Relaxed structures: Ga4NP2Sb

One point defect at a time was put into Ga4NP2Sb: Ga vacancy (next to 2 N); Ga vacancy (next to 4 P); Sb vacancy. The perfect cell has 32 atoms. Its lattice was held, and the atoms relaxed.

A neutral Ga vacancy (next to 2 N) in Ga4NP2Sb (Pmm2), 32-atom cell, relaxed in r2SCAN:
{"group": "Fmm2", "cell": {"a": 7.662, "b": 15.212, "c": 21.441}, "sites": [["Ga", "4a", 0, 0, 0.2607], ["Ga", "4a", 0, 0, 0.4715], ["Ga", "4a", 0, 0, 0.762], ["Ga", "8c", 0, 0.2429, 0.9686], ["Ga", "8c", 0, 0.2462, 0.7609], ["Ga", "16e", 0.2405, 0.1245, 0.1325], ["Ga", "16e", 0.245, 0.1155, 0.3879], ["N", "8b", 0.25, 0.25, 0.4295], ["N", "8d", 0.217, 0, 0.428], ["P", "8b", 0.25, 0.25, 0.1955], ["P", "8c", 0, 0.1233, 0.8266], ["P", "8c", 0, 0.1275, 0.3216], ["P", "8d", 0.248, 0, 0.6965], ["Sb", "8c", 0, 0.0948, 0.0461], ["Sb", "8c", 0, 0.1331, 0.5541]]}

A neutral Ga vacancy (next to 2 N) in Ga4NP2Sb (Pmm2), 32-atom cell, relaxed in PBEsol:
{"group": "Fmm2", "cell": {"a": 7.697, "b": 14.888, "c": 21.647}, "sites": [["Ga", "4a", 0, 0, 0.2602], ["Ga", "4a", 0, 0, 0.4713], ["Ga", "4a", 0, 0, 0.7612], ["Ga", "8c", 0, 0.243, 0.9683], ["Ga", "8c", 0, 0.2459, 0.7604], ["Ga", "16e", 0.2388, 0.125, 0.1318], ["Ga", "16e", 0.245, 0.1171, 0.3879], ["N", "8b", 0.25, 0.25, 0.4292], ["N", "8d", 0.218, 0, 0.4291], ["P", "8b", 0.25, 0.25, 0.196], ["P", "8c", 0, 0.1233, 0.8271], ["P", "8c", 0, 0.1276, 0.3221], ["P", "8d", 0.2486, 0, 0.6966], ["Sb", "8c", 0, 0.0961, 0.0459], ["Sb", "8c", 0, 0.1334, 0.555]]}

A neutral Ga vacancy (next to 4 P) in Ga4NP2Sb (Pmm2), 32-atom cell, relaxed in r2SCAN:
{"group": "Fmm2", "cell": {"a": 7.662, "b": 15.212, "c": 21.441}, "sites": [["Ga", "4a", 0, 0, 0.2545], ["Ga", "4a", 0, 0, 0.4727], ["Ga", "4a", 0, 0, 0.9546], ["Ga", "8c", 0, 0.2421, 0.9659], ["Ga", "8c", 0, 0.245, 0.7636], ["Ga", "16e", 0.2449, 0.1194, 0.639], ["Ga", "16e", 0.2471, 0.1261, 0.8815], ["N", "8b", 0.25, 0.25, 0.4279], ["N", "8d", 0.2472, 0, 0.427], ["P", "8b", 0.25, 0.25, 0.1972], ["P", "8c", 0, 0.1142, 0.8203], ["P", "8c", 0, 0.1238, 0.3211], ["P", "8d", 0.2227, 0, 0.7045], ["Sb", "8c", 0, 0.1066, 0.0573], ["Sb", "8c", 0, 0.1344, 0.5536]]}

A neutral Ga vacancy (next to 4 P) in Ga4NP2Sb (Pmm2), 32-atom cell, relaxed in PBEsol:
{"group": "Fmm2", "cell": {"a": 7.697, "b": 14.888, "c": 21.647}, "sites": [["Ga", "4a", 0, 0, 0.2526], ["Ga", "4a", 0, 0, 0.4732], ["Ga", "4a", 0, 0, 0.9532], ["Ga", "8c", 0, 0.2407, 0.9646], ["Ga", "8c", 0, 0.2425, 0.7632], ["Ga", "16e", 0.2441, 0.1186, 0.6391], ["Ga", "16e", 0.2485, 0.1252, 0.8812], ["N", "8b", 0.25, 0.25, 0.427], ["N", "8d", 0.2441, 0, 0.4272], ["P", "8b", 0.25, 0.25, 0.1979], ["P", "8c", 0, 0.1083, 0.8205], ["P", "8c", 0, 0.1242, 0.3206], ["P", "8d", 0.216, 0, 0.7067], ["Sb", "8c", 0, 0.1049, 0.0583], ["Sb", "8c", 0, 0.1365, 0.5543]]}

A neutral Sb vacancy in Ga4NP2Sb (Pmm2), 32-atom cell, relaxed in r2SCAN:
{"group": "Fmm2", "cell": {"a": 7.662, "b": 15.212, "c": 21.441}, "sites": [["Ga", "8b", 0.25, 0.25, 0.0144], ["Ga", "8b", 0.25, 0.25, 0.2577], ["Ga", "8c", 0, 0.0889, 0.598], ["Ga", "8c", 0, 0.1229, 0.3835], ["Ga", "8c", 0, 0.1235, 0.0989], ["Ga", "8c", 0, 0.1303, 0.8849], ["Ga", "8d", 0.1832, 0, 0.7536], ["Ga", "8d", 0.2416, 0, 0.0098], ["N", "16e", 0.2405, 0.1215, 0.0553], ["P", "4a", 0, 0, 0.4484], ["P", "4a", 0, 0, 0.9434], ["P", "8c", 0, 0.2468, 0.45], ["P", "16e", 0.2476, 0.1239, 0.8192], ["Sb", "4a", 0, 0, 0.1853], ["Sb", "8c", 0, 0.2314, 0.672]]}

A neutral Sb vacancy in Ga4NP2Sb (Pmm2), 32-atom cell, relaxed in PBEsol:
{"group": "Fmm2", "cell": {"a": 7.697, "b": 14.888, "c": 21.647}, "sites": [["Ga", "8b", 0.25, 0.25, 0.0143], ["Ga", "8b", 0.25, 0.25, 0.2569], ["Ga", "8c", 0, 0.0891, 0.5981], ["Ga", "8c", 0, 0.1225, 0.383], ["Ga", "8c", 0, 0.1238, 0.0984], ["Ga", "8c", 0, 0.1306, 0.8841], ["Ga", "8d", 0.1826, 0, 0.7526], ["Ga", "8d", 0.241, 0, 0.0096], ["N", "16e", 0.2394, 0.1221, 0.0558], ["P", "4a", 0, 0, 0.4495], ["P", "4a", 0, 0, 0.9436], ["P", "8c", 0, 0.2465, 0.4502], ["P", "16e", 0.2477, 0.1233, 0.8193], ["Sb", "4a", 0, 0, 0.1864], ["Sb", "8c", 0, 0.2316, 0.6733]]}
